Relaxed structures: Ta2O5

Biaxial strain was applied to Ta2O5 in the (001) plane. Positive strain is tensile. The atoms and the rest of the lattice relaxed, so that the only stress is the imposed one.

Ta2O5 (Cmmm), -1% biaxial strain in the (001) plane, relaxed in PBEsol (VASP):
{"group": "Cmmm", "cell": {"a": 3.807, "b": 12.887, "c": 3.87}, "sites": [["O", "2b", 0, 0.5, 0], ["O", "4i", 0, 0.1851, 0], ["O", "4j", 0, 0.3505, 0.5], ["Ta", "4i", 0, 0.3537, 0]]}

Ta2O5 (Cmmm), -1% biaxial strain in the (001) plane, relaxed in LDA (our DFT code):
{"group": "Cmmm", "cell": {"a": 3.772, "b": 12.791, "c": 3.841}, "sites": [["O", "2a", 0, 0, 0], ["O", "4i", 0, 0.3148, 0], ["O", "4j", 0, 0.1502, 0.5], ["Ta", "4i", 0, 0.1463, 0]]}

Ta2O5 (Cmmm), -1% biaxial strain in the (001) plane, relaxed in r2SCAN (our DFT code):
{"group": "Cmmm", "cell": {"a": 3.8, "b": 12.903, "c": 3.862}, "sites": [["O", "2a", 0, 0, 0], ["O", "4i", 0, 0.3149, 0], ["O", "4j", 0, 0.1493, 0.5], ["Ta", "4i", 0, 0.1458, 0]]}

Ta2O5 (Cmmm), +1% biaxial strain in the (001) plane, relaxed in PBEsol (VASP):
{"group": "Cmmm", "cell": {"a": 3.884, "b": 13.147, "c": 3.861}, "sites": [["O", "2a", 0, 0, 0], ["O", "4i", 0, 0.3147, 0], ["O", "4j", 0, 0.1498, 0.5], ["Ta", "4i", 0, 0.1461, 0]]}

Ta2O5 (Cmmm), +1% biaxial strain in the (001) plane, relaxed in LDA (our DFT code):
{"group": "Cmmm", "cell": {"a": 3.848, "b": 13.049, "c": 3.833}, "sites": [["O", "2a", 0, 0, 0], ["O", "4i", 0, 0.3146, 0], ["O", "4j", 0, 0.1506, 0.5], ["Ta", "4i", 0, 0.1461, 0]]}

Ta2O5 (Cmmm), +1% biaxial strain in the (001) plane, relaxed in r2SCAN (our DFT code):
{"group": "Cmmm", "cell": {"a": 3.876, "b": 13.164, "c": 3.853}, "sites": [["O", "2a", 0, 0, 0], ["O", "4i", 0, 0.3149, 0], ["O", "4j", 0, 0.1497, 0.5], ["Ta", "4i", 0, 0.1456, 0]]}

Ta2O5 (Cmmm), +2% biaxial strain in the (001) plane, relaxed in PBEsol (VASP):
{"group": "Cmmm", "cell": {"a": 3.922, "b": 13.278, "c": 3.857}, "sites": [["O", "2a", 0, 0, 0], ["O", "4i", 0, 0.3147, 0], ["O", "4j", 0, 0.1499, 0.5], ["Ta", "4i", 0, 0.1459, 0]]}

Ta2O5 (Cmmm), +2% biaxial strain in the (001) plane, relaxed in LDA (our DFT code):
{"group": "Cmmm", "cell": {"a": 3.887, "b": 13.178, "c": 3.828}, "sites": [["O", "2a", 0, 0, 0], ["O", "4i", 0, 0.3145, 0], ["O", "4j", 0, 0.1508, 0.5], ["Ta", "4i", 0, 0.146, 0]]}

Ta2O5 (Cmmm), +2% biaxial strain in the (001) plane, relaxed in r2SCAN (our DFT code):
{"group": "Cmmm", "cell": {"a": 3.915, "b": 13.294, "c": 3.849}, "sites": [["O", "2a", 0, 0, 0], ["O", "4i", 0, 0.3149, 0], ["O", "4j", 0, 0.1499, 0.5], ["Ta", "4i", 0, 0.1454, 0]]}

Ta2O5 (Cmmm), +2% biaxial strain in the (001) plane, other dimensions held, relaxed in PBEsol (VASP):
{"group": "Cmmm", "cell": {"a": 3.922, "b": 13.278, "c": 3.865}, "sites": [["O", "2a", 0, 0, 0], ["O", "4i", 0, 0.3146, 0], ["O", "4j", 0, 0.1496, 0.5], ["Ta", "4i", 0, 0.1459, 0]]}

Ta2O5 (Cmmm), +2% biaxial strain in the (001) plane, other dimensions held, relaxed in LDA (our DFT code):
{"group": "Cmmm", "cell": {"a": 3.887, "b": 13.178, "c": 3.837}, "sites": [["O", "2a", 0, 0, 0], ["O", "4i", 0, 0.3144, 0], ["O", "4j", 0, 0.1504, 0.5], ["Ta", "4i", 0, 0.146, 0]]}

Ta2O5 (Cmmm), +2% biaxial strain in the (001) plane, other dimensions held, relaxed in r2SCAN (our DFT code):
{"group": "Cmmm", "cell": {"a": 3.915, "b": 13.294, "c": 3.858}, "sites": [["O", "2a", 0, 0, 0], ["O", "4i", 0, 0.3148, 0], ["O", "4j", 0, 0.1496, 0.5], ["Ta", "4i", 0, 0.1454, 0]]}
